Relaxed structures: IrRhNi2

Films of IrRhNi2 with (100) faces were cut to different thicknesses. Each has the bulk's composition, and bare surfaces. The in-plane lattice was held at the bulk's, and all atoms relaxed.

The (100) surface of IrRhNi2 (I-4m2), 3.6 Å film, relaxed in r2SCAN:
8
Lattice="7.4681 0 0 0 3.6216 0 0 0 14.8059" pbc="T T F"
Ni 1.906 0 6.401
Rh 7.317 1.811 6.503
Ni 3.885 1.811 6.602
Ir 5.562 0 6.814
Ir 1.828 1.811 7.992
Ni 0.151 0 8.204
Rh 3.583 0 8.303
Ni 5.64 1.811 8.405

The (100) surface of IrRhNi2 (I-4m2), 3.6 Å film, relaxed in PBEsol:
8
Lattice="7.4262 0 0 0 3.6113 0 0 0 14.8059" pbc="T T F"
Ni 1.88 0 6.431
Rh 7.3 1.806 6.515
Ni 3.843 1.806 6.592
Ir 5.542 0 6.771
Ir 1.829 1.806 8.035
Ni 0.13 0 8.214
Rh 3.587 0 8.291
Ni 5.593 1.806 8.375

The (100) surface of IrRhNi2 (I-4m2), 3.6 Å film, relaxed in r2SCAN+rVV10:
8
Lattice="7.4465 0 0 0 3.6096 0 0 0 14.8059" pbc="T T F"
Ni 1.906 0 6.413
Rh 7.306 1.805 6.496
Ni 3.862 1.805 6.604
Ir 5.543 0 6.796
Ir 1.82 1.805 8.01
Ni 0.139 0 8.202
Rh 3.582 0 8.31
Ni 5.629 1.805 8.393

The (100) surface of IrRhNi2 (I-4m2), 5.4 Å film, relaxed in r2SCAN:
12
Lattice="7.4681 0 0 0 3.6216 0 0 0 16.6119" pbc="T T F"
Rh 7.426 1.811 6.538
Ni 1.863 0 6.588
Ir 5.598 0 6.573
Ni 3.798 1.811 6.565
Rh 3.726 0 8.306
Ni 7.46 0 8.306
Ir 1.853 1.811 8.306
Ni 5.602 1.811 8.306
Ni 1.863 0 10.024
Ir 5.598 0 10.039
Ni 3.798 1.811 10.047
Rh 7.426 1.811 10.074

The (100) surface of IrRhNi2 (I-4m2), 5.4 Å film, relaxed in PBEsol:
12
Lattice="7.4262 0 0 0 3.6113 0 0 0 16.6119" pbc="T T F"
Rh 7.383 1.806 6.54
Ni 1.851 0 6.591
Ir 5.569 0 6.574
Ni 3.773 1.806 6.565
Rh 3.706 0 8.306
Ni 7.422 0 8.306
Ir 1.844 1.806 8.306
Ni 5.571 1.806 8.306
Ni 1.851 0 10.021
Ir 5.569 0 10.038
Ni 3.773 1.806 10.047
Rh 7.383 1.806 10.072

The (100) surface of IrRhNi2 (I-4m2), 5.4 Å film, relaxed in r2SCAN+rVV10:
12
Lattice="7.4465 0 0 0 3.6096 0 0 0 16.6119" pbc="T T F"
Rh 7.407 1.805 6.538
Ni 1.859 0 6.586
Ir 5.58 0 6.573
Ni 3.784 1.805 6.565
Rh 3.716 0 8.306
Ni 7.438 0 8.306
Ir 1.847 1.805 8.306
Ni 5.588 1.805 8.306
Ni 1.859 0 10.026
Ir 5.58 0 10.039
Ni 3.784 1.805 10.047
Rh 7.407 1.805 10.074

The (100) surface of IrRhNi2 (I-4m2), 7.2 Å film, relaxed in r2SCAN:
16
Lattice="7.4681 0 0 0 3.6216 0 0 0 18.4178" pbc="T T F"
Ni 1.859 0 6.539
Ni 3.832 1.811 6.546
Rh 7.414 1.811 6.546
Ir 5.601 0 6.616
Ir 1.865 1.811 8.217
Rh 3.72 0 8.285
Ni 7.465 0 8.305
Ni 5.585 1.811 8.366
Ni 1.851 0 10.052
Ni 3.73 1.811 10.113
Rh 7.454 1.811 10.133
Ir 5.599 0 10.201
Ir 1.867 1.811 11.802
Ni 0.098 0 11.872
Rh 3.68 0 11.872
Ni 5.593 1.811 11.879

The (100) surface of IrRhNi2 (I-4m2), 7.2 Å film, relaxed in PBEsol:
16
Lattice="7.4262 0 0 0 3.6113 0 0 0 18.4178" pbc="T T F"
Ni 1.848 0 6.549
Ir 5.571 0 6.614
Ni 3.801 1.806 6.553
Rh 7.373 1.806 6.55
Ir 1.855 1.806 8.229
Ni 0.001 0 8.306
Rh 3.699 0 8.29
Ni 5.557 1.806 8.357
Ni 1.843 0 10.061
Ni 3.714 1.806 10.111
Rh 7.412 1.806 10.128
Ir 5.568 0 10.188
Ir 1.858 1.806 11.804
Ni 0.088 0 11.864
Rh 3.66 0 11.867
Ni 5.561 1.806 11.868

The (100) surface of IrRhNi2 (I-4m2), 7.2 Å film, relaxed in r2SCAN+rVV10:
16
Lattice="7.4465 0 0 0 3.6096 0 0 0 18.4178" pbc="T T F"
Ni 1.856 0 6.541
Ni 3.815 1.805 6.549
Rh 7.395 1.805 6.548
Ir 5.584 0 6.616
Ir 1.859 1.805 8.223
Rh 3.71 0 8.289
Ni 7.442 0 8.306
Ni 5.571 1.805 8.364
Ni 1.847 0 10.053
Ni 3.719 1.805 10.112
Rh 7.434 1.805 10.128
Ir 5.582 0 10.195
Ir 1.86 1.805 11.802
Ni 0.092 0 11.869
Rh 3.672 0 11.87
Ni 5.58 1.805 11.877
